Relaxed structures: Cd2ZnSeTe2

Biaxial strain was applied to Cd2ZnSeTe2 in the (10-10) plane. Positive strain is tensile. The atoms and the rest of the lattice relaxed, so that the only stress is the imposed one.

Cd2ZnSeTe2 (P3m1), -1.6% biaxial strain in the (10-10) plane, relaxed in PBEsol (VASP):
{"group": "Cm", "cell": {"a": 7.727, "b": 4.319, "c": 21.288, "beta": 90.76}, "sites": [["Cd", "2a", 0.003, 0, 0.506], ["Cd", "2a", 0.1686, 0.5, 0.3261], ["Cd", "2a", 0.1693, 0.5, 0.8461], ["Cd", "2a", 0.3347, 0, 0.1461], ["Se", "2a", 0.3305, 0, 0.0233], ["Se", "2a", 0.4995, 0.5, 0.883], ["Te", "2a", 0.1647, 0.5, 0.1964], ["Te", "2a", 0.1663, 0.5, 0.7151], ["Te", "2a", 0.3329, 0, 0.5562], ["Te", "2a", 0.4985, 0.5, 0.3763], ["Zn", "2a", 0.3353, 0, 0.6784], ["Zn", "2a", 0.4967, 0.5, 0.9969]]}

Cd2ZnSeTe2 (P3m1), -0.8% biaxial strain in the (10-10) plane, relaxed in PBEsol (VASP):
{"group": "Cm", "cell": {"a": 7.664, "b": 4.354, "c": 21.461, "beta": 90.38}, "sites": [["Cd", "2a", 0.0015, 0, 0.5057], ["Cd", "2a", 0.1676, 0.5, 0.3259], ["Cd", "2a", 0.168, 0.5, 0.8457], ["Cd", "2a", 0.3341, 0, 0.146], ["Se", "2a", 0.332, 0, 0.0239], ["Se", "2a", 0.4997, 0.5, 0.8833], ["Te", "2a", 0.1657, 0.5, 0.1968], ["Te", "2a", 0.1665, 0.5, 0.7153], ["Te", "2a", 0.3331, 0, 0.5563], ["Te", "2a", 0.4992, 0.5, 0.3766], ["Zn", "2a", 0.3343, 0, 0.6779], ["Zn", "2a", 0.4984, 0.5, 0.9967]]}

Cd2ZnSeTe2 (P3m1), +0.8% biaxial strain in the (10-10) plane, relaxed in PBEsol (VASP):
{"group": "Cm", "cell": {"a": 7.54, "b": 4.424, "c": 21.807, "beta": 90.36}, "sites": [["Cd", "2a", 0.0013, 0, 0.5053], ["Cd", "2a", 0.1674, 0.5, 0.1458], ["Cd", "2a", 0.3343, 0, 0.3256], ["Cd", "2a", 0.3347, 0, 0.8449], ["Se", "2a", 0.1656, 0.5, 0.0248], ["Se", "2a", 0.4998, 0.5, 0.8837], ["Te", "2a", 0.1663, 0.5, 0.5566], ["Te", "2a", 0.3323, 0, 0.1975], ["Te", "2a", 0.3329, 0, 0.7155], ["Te", "2a", 0.4992, 0.5, 0.3771], ["Zn", "2a", 0.1674, 0.5, 0.6772], ["Zn", "2a", 0.4988, 0.5, 0.9959]]}

Cd2ZnSeTe2 (P3m1), +1.6% biaxial strain in the (10-10) plane, relaxed in PBEsol (VASP):
{"group": "Cm", "cell": {"a": 7.478, "b": 4.459, "c": 21.981, "beta": 90.72}, "sites": [["Cd", "2a", 0.0027, 0, 0.5051], ["Cd", "2a", 0.168, 0.5, 0.1456], ["Cd", "2a", 0.3353, 0, 0.3253], ["Cd", "2a", 0.336, 0, 0.8447], ["Se", "2a", 0.1648, 0.5, 0.0252], ["Se", "2a", 0.4995, 0.5, 0.884], ["Te", "2a", 0.1658, 0.5, 0.5567], ["Te", "2a", 0.3312, 0, 0.1977], ["Te", "2a", 0.3325, 0, 0.7157], ["Te", "2a", 0.4984, 0.5, 0.3773], ["Zn", "2a", 0.168, 0.5, 0.677], ["Zn", "2a", 0.4978, 0.5, 0.9957]]}

Cd2ZnSeTe2 (P3m1), +1.6% biaxial strain in the (10-10) plane, other dimensions held, relaxed in PBEsol (VASP):
{"group": "Cm", "cell": {"a": 7.602, "b": 4.459, "c": 21.98, "beta": 90.0}, "sites": [["Cd", "2a", 0.002, 0, 0.5053], ["Cd", "2a", 0.1673, 0.5, 0.1463], ["Cd", "2a", 0.3346, 0, 0.3258], ["Cd", "2a", 0.3351, 0, 0.8448], ["Se", "2a", 0.1652, 0.5, 0.0254], ["Se", "2a", 0.4999, 0.5, 0.8837], ["Te", "2a", 0.1663, 0.5, 0.5562], ["Te", "2a", 0.3316, 0, 0.1976], ["Te", "2a", 0.3332, 0, 0.7154], ["Te", "2a", 0.4989, 0.5, 0.377], ["Zn", "2a", 0.1679, 0.5, 0.6769], ["Zn", "2a", 0.4979, 0.5, 0.9957]]}
